Relaxed structures: ZnSnAs2

In ZnSnAs2, one Sn atom in 8 was replaced by Si or Pb. All runs used one cell of 32 atoms, in which the atoms and the lattice relaxed.

ZnSnAs2 (I-42d), relaxed in SG4 (VASP):
{"group": "I-42d", "cell": {"a": 5.849, "c": 11.678}, "sites": [["As", "8d", 0.2248, 0.25, 0.125], ["Sn", "4b", 0, 0, 0.5], ["Zn", "4a", 0, 0, 0]]}

ZnSnAs2 (I-42d), relaxed in r2SCAN+SOC (our DFT code):
{"group": "I-42d", "cell": {"a": 5.871, "c": 11.738}, "sites": [["As", "8d", 0.2271, 0.25, 0.125], ["Sn", "4b", 0, 0, 0.5], ["Zn", "4a", 0, 0, 0]]}

Si substituting for Sn in ZnSnAs2 (I-42d), 1 in 8, relaxed in HSE06 (our DFT code):
{"group": "I-4", "cell": {"a": 8.285, "c": 23.328}, "sites": [["As", "8g", 0.0094, 0.2413, 0.5567], ["As", "8g", 0.0095, 0.7551, 0.8155], ["As", "8g", 0.01, 0.2604, 0.0627], ["As", "8g", 0.0109, 0.763, 0.3113], ["Si", "2b", 0, 0, 0.5], ["Sn", "2a", 0, 0, 0], ["Sn", "2c", 0, 0.5, 0.25], ["Sn", "2d", 0, 0.5, 0.75], ["Sn", "8g", 0.2447, 0.2459, 0.3766], ["Zn", "4e", 0, 0, 0.246], ["Zn", "4f", 0, 0.5, 0.0001], ["Zn", "8g", 0.2449, 0.2457, 0.6231]]}

Si substituting for Sn in ZnSnAs2 (I-42d), 1 in 8, relaxed in PBEsol (our DFT code):
{"group": "I-4", "cell": {"a": 8.226, "c": 23.196}, "sites": [["As", "8g", 0.0119, 0.2439, 0.5566], ["As", "8g", 0.0129, 0.7578, 0.8157], ["As", "8g", 0.0132, 0.2634, 0.0627], ["As", "8g", 0.0138, 0.7662, 0.3112], ["Si", "2b", 0, 0, 0.5], ["Sn", "2a", 0, 0, 0], ["Sn", "2c", 0, 0.5, 0.25], ["Sn", "2d", 0, 0.5, 0.75], ["Sn", "8g", 0.2449, 0.2461, 0.3765], ["Zn", "4e", 0, 0, 0.2457], ["Zn", "4f", 0, 0.5, 0.5001], ["Zn", "8g", 0.2442, 0.2453, 0.623]]}

Si substituting for Sn in ZnSnAs2 (I-42d), 1 in 8, relaxed in r2SCAN (our DFT code):
{"group": "I-4", "cell": {"a": 8.256, "c": 23.281}, "sites": [["As", "8g", 0.011, 0.2428, 0.5567], ["As", "8g", 0.0115, 0.7567, 0.8156], ["As", "8g", 0.0118, 0.2621, 0.0627], ["As", "8g", 0.0126, 0.7648, 0.3113], ["Si", "2b", 0, 0, 0.5], ["Sn", "2a", 0, 0, 0], ["Sn", "2c", 0, 0.5, 0.25], ["Sn", "2d", 0, 0.5, 0.75], ["Sn", "8g", 0.2449, 0.246, 0.3765], ["Zn", "4e", 0, 0, 0.246], ["Zn", "4f", 0, 0.5, 0.0001], ["Zn", "8g", 0.2447, 0.2455, 0.623]]}

Si substituting for Sn in ZnSnAs2 (I-42d), 1 in 8, relaxed in SG4 (VASP):
{"group": "I-4", "cell": {"a": 8.218, "c": 23.163}, "sites": [["As", "8g", 0.0118, 0.2435, 0.5565], ["As", "8g", 0.0127, 0.7574, 0.8159], ["As", "8g", 0.0131, 0.2635, 0.0627], ["As", "8g", 0.0138, 0.7665, 0.311], ["Si", "2b", 0, 0, 0.5], ["Sn", "2a", 0, 0, 0], ["Sn", "2c", 0, 0.5, 0.25], ["Sn", "2d", 0, 0.5, 0.75], ["Sn", "8g", 0.2444, 0.2459, 0.3765], ["Zn", "4e", 0, 0, 0.2453], ["Zn", "4f", 0, 0.5, 0.5003], ["Zn", "8g", 0.2439, 0.2451, 0.623]]}

Si substituting for Sn in ZnSnAs2 (I-42d), 1 in 8, relaxed in r2SCAN+SOC (our DFT code):
{"group": "I-4", "cell": {"a": 8.255, "c": 23.277}, "sites": [["As", "8g", 0.011, 0.2428, 0.5567], ["As", "8g", 0.0115, 0.7568, 0.8156], ["As", "8g", 0.0118, 0.2621, 0.0627], ["As", "8g", 0.0126, 0.7647, 0.3113], ["Si", "2b", 0, 0, 0.5], ["Sn", "2a", 0, 0, 0], ["Sn", "2c", 0, 0.5, 0.25], ["Sn", "2d", 0, 0.5, 0.75], ["Sn", "8g", 0.2449, 0.246, 0.3765], ["Zn", "4e", 0, 0, 0.246], ["Zn", "4f", 0, 0.5, 0.0001], ["Zn", "8g", 0.2447, 0.2455, 0.623]]}

Si substituting for Sn in ZnSnAs2 (I-42d), 1 in 8, relaxed in HISS (our DFT code):
{"group": "I-4", "cell": {"a": 8.221, "c": 23.217}, "sites": [["As", "8g", 0.0091, 0.2414, 0.557], ["As", "8g", 0.0092, 0.7548, 0.8155], ["As", "8g", 0.0097, 0.2602, 0.0626], ["As", "8g", 0.0107, 0.7626, 0.3113], ["Si", "2b", 0, 0, 0.5], ["Sn", "2a", 0, 0, 0], ["Sn", "2c", 0, 0.5, 0.25], ["Sn", "2d", 0, 0.5, 0.75], ["Sn", "8g", 0.2448, 0.246, 0.3765], ["Zn", "4e", 0, 0, 0.2461], ["Zn", "4f", 0, 0.5, 0], ["Zn", "8g", 0.2451, 0.2459, 0.6231]]}

Pb substituting for Sn in ZnSnAs2 (I-42d), 1 in 8, relaxed in HSE06 (our DFT code):
{"group": "I-4", "cell": {"a": 8.345, "c": 23.6}, "sites": [["As", "8g", 0.0091, 0.7587, 0.3128], ["As", "8g", 0.0094, 0.2594, 0.0625], ["As", "8g", 0.0099, 0.7611, 0.8116], ["As", "8g", 0.0101, 0.2659, 0.5644], ["Pb", "2b", 0, 0, 0.5], ["Sn", "2a", 0, 0, 0], ["Sn", "2c", 0, 0.5, 0.25], ["Sn", "2d", 0, 0.5, 0.75], ["Sn", "8g", 0.2482, 0.2491, 0.8745], ["Zn", "4e", 0, 0, 0.2512], ["Zn", "4f", 0, 0.5, 0.0001], ["Zn", "8g", 0.2484, 0.2491, 0.1256]]}

Pb substituting for Sn in ZnSnAs2 (I-42d), 1 in 8, relaxed in PBEsol (our DFT code):
{"group": "I-4", "cell": {"a": 8.291, "c": 23.463}, "sites": [["As", "8g", 0.0122, 0.7617, 0.3129], ["As", "8g", 0.0123, 0.2624, 0.0625], ["As", "8g", 0.0129, 0.7642, 0.8115], ["As", "8g", 0.0133, 0.2693, 0.5645], ["Pb", "2b", 0, 0, 0.5], ["Sn", "2a", 0, 0, 0], ["Sn", "2c", 0, 0.5, 0.25], ["Sn", "2d", 0, 0.5, 0.75], ["Sn", "8g", 0.2481, 0.2493, 0.8745], ["Zn", "4e", 0, 0, 0.2513], ["Zn", "4f", 0, 0.5, 0.0002], ["Zn", "8g", 0.2482, 0.2489, 0.1256]]}

Pb substituting for Sn in ZnSnAs2 (I-42d), 1 in 8, relaxed in r2SCAN (our DFT code):
{"group": "I-4", "cell": {"a": 8.318, "c": 23.551}, "sites": [["As", "8g", 0.0109, 0.7604, 0.3129], ["As", "8g", 0.0112, 0.2612, 0.0625], ["As", "8g", 0.0117, 0.763, 0.8115], ["As", "8g", 0.012, 0.2682, 0.5646], ["Pb", "2b", 0, 0, 0.5], ["Sn", "2a", 0, 0, 0], ["Sn", "2c", 0, 0.5, 0.25], ["Sn", "2d", 0, 0.5, 0.75], ["Sn", "8g", 0.2481, 0.2492, 0.8745], ["Zn", "4e", 0, 0, 0.2513], ["Zn", "4f", 0, 0.5, 0.0001], ["Zn", "8g", 0.2482, 0.2489, 0.1256]]}

Pb substituting for Sn in ZnSnAs2 (I-42d), 1 in 8, relaxed in SG4 (VASP):
{"group": "I-4", "cell": {"a": 8.284, "c": 23.431}, "sites": [["As", "8g", 0.0121, 0.7615, 0.3129], ["As", "8g", 0.0121, 0.2622, 0.0625], ["As", "8g", 0.0129, 0.7642, 0.8114], ["As", "8g", 0.0132, 0.2693, 0.5645], ["Pb", "2b", 0, 0, 0.5], ["Sn", "2a", 0, 0, 0], ["Sn", "2c", 0, 0.5, 0.25], ["Sn", "2d", 0, 0.5, 0.75], ["Sn", "8g", 0.248, 0.2493, 0.8745], ["Zn", "4e", 0, 0, 0.2514], ["Zn", "4f", 0, 0.5, 0.0002], ["Zn", "8g", 0.2481, 0.2489, 0.1256]]}

Pb substituting for Sn in ZnSnAs2 (I-42d), 1 in 8, relaxed in r2SCAN+SOC (our DFT code):
{"group": "I-4", "cell": {"a": 8.316, "c": 23.541}, "sites": [["As", "8g", 0.0109, 0.7605, 0.3129], ["As", "8g", 0.0112, 0.2612, 0.0625], ["As", "8g", 0.0116, 0.7629, 0.8115], ["As", "8g", 0.012, 0.2679, 0.5644], ["Pb", "2b", 0, 0, 0.5], ["Sn", "2a", 0, 0, 0], ["Sn", "2c", 0, 0.5, 0.25], ["Sn", "2d", 0, 0.5, 0.75], ["Sn", "8g", 0.2483, 0.2492, 0.8746], ["Zn", "4e", 0, 0, 0.2512], ["Zn", "4f", 0, 0.5, 0.0001], ["Zn", "8g", 0.2483, 0.249, 0.1256]]}

Pb substituting for Sn in ZnSnAs2 (I-42d), 1 in 8, relaxed in HISS (our DFT code):
{"group": "I-4", "cell": {"a": 8.279, "c": 23.482}, "sites": [["As", "8g", 0.0088, 0.7585, 0.3128], ["As", "8g", 0.0091, 0.259, 0.0625], ["As", "8g", 0.0096, 0.7607, 0.8116], ["As", "8g", 0.0098, 0.2653, 0.5643], ["Pb", "2b", 0, 0, 0.5], ["Sn", "2a", 0, 0, 0], ["Sn", "2c", 0, 0.5, 0.25], ["Sn", "2d", 0, 0.5, 0.75], ["Sn", "8g", 0.2483, 0.2492, 0.8746], ["Zn", "4e", 0, 0, 0.2511], ["Zn", "4f", 0, 0.5, 0.0002], ["Zn", "8g", 0.2485, 0.2491, 0.1256]]}
